Relaxed structures: Li6CS

Biaxial strain was applied to Li6CS in the (0001) plane. Positive strain is tensile. Indices refer to the conventional cell of the ordered crystal (P-6m2). The atoms and the rest of the lattice relaxed, so that the only stress is the imposed one.

Li6CS (P-6m2), unstable to distortion according to a learned potential, relaxed in PBE (GPAW):
{"group": "P-6m2", "cell": {"a": 3.993, "c": 7.219}, "sites": [["C", "1b", 0, 0, 0.5], ["Li", "1c", "1/3", "2/3", 0], ["Li", "1d", "1/3", "2/3", 0.5], ["Li", "2g", 0, 0, 0.2129], ["Li", "2i", "2/3", "1/3", 0.3529], ["S", "1e", "2/3", "1/3", 0]]}

Li6CS (P-6m2), -1.5% biaxial strain in the (0001) plane, relaxed in PBE (GPAW):
{"group": "P-6m2", "cell": {"a": 3.933, "c": 7.234}, "sites": [["C", "1b", 0, 0, 0.5], ["Li", "1c", "1/3", "2/3", 0], ["Li", "1d", "1/3", "2/3", 0.5], ["Li", "2g", 0, 0, 0.2122], ["Li", "2i", "2/3", "1/3", 0.3542], ["S", "1e", "2/3", "1/3", 0]]}

Li6CS (P-6m2), +1.5% biaxial strain in the (0001) plane, relaxed in PBE (GPAW):
{"group": "P-6m2", "cell": {"a": 4.053, "c": 7.206}, "sites": [["C", "1b", 0, 0, 0.5], ["Li", "1c", "1/3", "2/3", 0], ["Li", "1d", "1/3", "2/3", 0.5], ["Li", "2g", 0, 0, 0.2135], ["Li", "2i", "2/3", "1/3", 0.3516], ["S", "1e", "2/3", "1/3", 0]]}

Li6CS (P-6m2), +3% biaxial strain in the (0001) plane, relaxed in PBE (GPAW):
{"group": "P-6m2", "cell": {"a": 4.112, "c": 7.196}, "sites": [["C", "1b", 0, 0, 0.5], ["Li", "1c", "1/3", "2/3", 0], ["Li", "1d", "1/3", "2/3", 0.5], ["Li", "2g", 0, 0, 0.2141], ["Li", "2i", "2/3", "1/3", 0.3502], ["S", "1e", "2/3", "1/3", 0]]}

Li6CS (P-6m2), +3% biaxial strain in the (0001) plane, other dimensions held, relaxed in PBE (GPAW):
{"group": "P-6m2", "cell": {"a": 4.112, "c": 7.218}, "sites": [["C", "1b", 0, 0, 0.5], ["Li", "1c", "1/3", "2/3", 0], ["Li", "1d", "1/3", "2/3", 0.5], ["Li", "2g", 0, 0, 0.2145], ["Li", "2i", "2/3", "1/3", 0.3505], ["S", "1e", "2/3", "1/3", 0]]}
